Relaxed structures: Al3AsSb2

Hydrostatic pressure was applied to Al3AsSb2. The atoms and the lattice relaxed at each pressure.

Al3AsSb2 (P3m1), relaxed in MS-PBEl (VASP):
{"group": "P3m1", "cell": {"a": 4.282, "c": 10.494}, "sites": [["Al", "1a", 0, 0, 0.9862], ["Al", "1b", "1/3", "2/3", 0.6798], ["Al", "1c", "2/3", "1/3", 0.3331], ["As", "1a", 0, 0, 0.7496], ["Sb", "1b", "1/3", "2/3", 0.4239], ["Sb", "1c", "2/3", "1/3", 0.0775]]}

Al3AsSb2 (P3m1), relaxed in TPSS (VASP):
{"group": "P3m1", "cell": {"a": 4.275, "c": 10.472}, "sites": [["Al", "1a", 0, 0, 0.9861], ["Al", "1b", "1/3", "2/3", 0.68], ["Al", "1c", "2/3", "1/3", 0.3331], ["As", "1a", 0, 0, 0.7493], ["Sb", "1b", "1/3", "2/3", 0.424], ["Sb", "1c", "2/3", "1/3", 0.0775]]}

Al3AsSb2 (P3m1), at 0.5 GPa, relaxed in r2SCAN (VASP):
{"group": "P3m1", "cell": {"a": 4.244, "c": 10.401}, "sites": [["Al", "1a", 0, 0, 0.9858], ["Al", "1b", "1/3", "2/3", 0.6802], ["Al", "1c", "2/3", "1/3", 0.333], ["As", "1a", 0, 0, 0.7492], ["Sb", "1b", "1/3", "2/3", 0.4242], ["Sb", "1c", "2/3", "1/3", 0.0775]]}

Al3AsSb2 (P3m1), at 0.5 GPa, relaxed in PBEsol (VASP):
{"group": "P3m1", "cell": {"a": 4.238, "c": 10.379}, "sites": [["Al", "1a", 0, 0, 0.9858], ["Al", "1b", "1/3", "2/3", 0.6805], ["Al", "1c", "2/3", "1/3", 0.3331], ["As", "1a", 0, 0, 0.7487], ["Sb", "1b", "1/3", "2/3", 0.4244], ["Sb", "1c", "2/3", "1/3", 0.0776]]}

Al3AsSb2 (P3m1), at 0.5 GPa, relaxed in MS-PBEl (VASP):
{"group": "P3m1", "cell": {"a": 4.269, "c": 10.465}, "sites": [["Al", "1a", 0, 0, 0.9861], ["Al", "1b", "1/3", "2/3", 0.6799], ["Al", "1c", "2/3", "1/3", 0.333], ["As", "1a", 0, 0, 0.7494], ["Sb", "1b", "1/3", "2/3", 0.424], ["Sb", "1c", "2/3", "1/3", 0.0776]]}

Al3AsSb2 (P3m1), at 0.5 GPa, relaxed in TPSS (VASP):
{"group": "P3m1", "cell": {"a": 4.263, "c": 10.442}, "sites": [["Al", "1a", 0, 0, 0.986], ["Al", "1b", "1/3", "2/3", 0.6801], ["Al", "1c", "2/3", "1/3", 0.333], ["As", "1a", 0, 0, 0.7491], ["Sb", "1b", "1/3", "2/3", 0.4242], ["Sb", "1c", "2/3", "1/3", 0.0775]]}

Al3AsSb2 (P3m1), at 1 GPa, relaxed in r2SCAN (VASP):
{"group": "P3m1", "cell": {"a": 4.233, "c": 10.375}, "sites": [["Al", "1a", 0, 0, 0.9857], ["Al", "1b", "1/3", "2/3", 0.6804], ["Al", "1c", "2/3", "1/3", 0.333], ["As", "1a", 0, 0, 0.7491], ["Sb", "1b", "1/3", "2/3", 0.4243], ["Sb", "1c", "2/3", "1/3", 0.0775]]}

Al3AsSb2 (P3m1), at 1 GPa, relaxed in PBEsol (VASP):
{"group": "P3m1", "cell": {"a": 4.227, "c": 10.352}, "sites": [["Al", "1a", 0, 0, 0.9857], ["Al", "1b", "1/3", "2/3", 0.6806], ["Al", "1c", "2/3", "1/3", 0.333], ["As", "1a", 0, 0, 0.7485], ["Sb", "1b", "1/3", "2/3", 0.4245], ["Sb", "1c", "2/3", "1/3", 0.0776]]}

Al3AsSb2 (P3m1), at 1 GPa, relaxed in MS-PBEl (VASP):
{"group": "P3m1", "cell": {"a": 4.257, "c": 10.438}, "sites": [["Al", "1a", 0, 0, 0.986], ["Al", "1b", "1/3", "2/3", 0.68], ["Al", "1c", "2/3", "1/3", 0.333], ["As", "1a", 0, 0, 0.7493], ["Sb", "1b", "1/3", "2/3", 0.4241], ["Sb", "1c", "2/3", "1/3", 0.0776]]}

Al3AsSb2 (P3m1), at 1 GPa, relaxed in TPSS (VASP):
{"group": "P3m1", "cell": {"a": 4.25, "c": 10.414}, "sites": [["Al", "1a", 0, 0, 0.9859], ["Al", "1b", "1/3", "2/3", 0.6802], ["Al", "1c", "2/3", "1/3", 0.333], ["As", "1a", 0, 0, 0.749], ["Sb", "1b", "1/3", "2/3", 0.4243], ["Sb", "1c", "2/3", "1/3", 0.0776]]}

Al3AsSb2 (P3m1), at 2 GPa, relaxed in r2SCAN (VASP):
{"group": "P3m1", "cell": {"a": 4.212, "c": 10.326}, "sites": [["Al", "1a", 0, 0, 0.9855], ["Al", "1b", "1/3", "2/3", 0.6806], ["Al", "1c", "2/3", "1/3", 0.333], ["As", "1a", 0, 0, 0.7488], ["Sb", "1b", "1/3", "2/3", 0.4246], ["Sb", "1c", "2/3", "1/3", 0.0776]]}

Al3AsSb2 (P3m1), at 2 GPa, relaxed in PBEsol (VASP):
{"group": "P3m1", "cell": {"a": 4.204, "c": 10.301}, "sites": [["Al", "1a", 0, 0, 0.9855], ["Al", "1b", "1/3", "2/3", 0.6808], ["Al", "1c", "2/3", "1/3", 0.333], ["As", "1a", 0, 0, 0.7482], ["Sb", "1b", "1/3", "2/3", 0.4248], ["Sb", "1c", "2/3", "1/3", 0.0777]]}

Al3AsSb2 (P3m1), at 2 GPa, relaxed in MS-PBEl (VASP):
{"group": "P3m1", "cell": {"a": 4.235, "c": 10.386}, "sites": [["Al", "1a", 0, 0, 0.9858], ["Al", "1b", "1/3", "2/3", 0.6802], ["Al", "1c", "2/3", "1/3", 0.333], ["As", "1a", 0, 0, 0.749], ["Sb", "1b", "1/3", "2/3", 0.4243], ["Sb", "1c", "2/3", "1/3", 0.0777]]}

Al3AsSb2 (P3m1), at 2 GPa, relaxed in TPSS (VASP):
{"group": "P3m1", "cell": {"a": 4.227, "c": 10.361}, "sites": [["Al", "1a", 0, 0, 0.9857], ["Al", "1b", "1/3", "2/3", 0.6805], ["Al", "1c", "2/3", "1/3", 0.333], ["As", "1a", 0, 0, 0.7487], ["Sb", "1b", "1/3", "2/3", 0.4246], ["Sb", "1c", "2/3", "1/3", 0.0776]]}
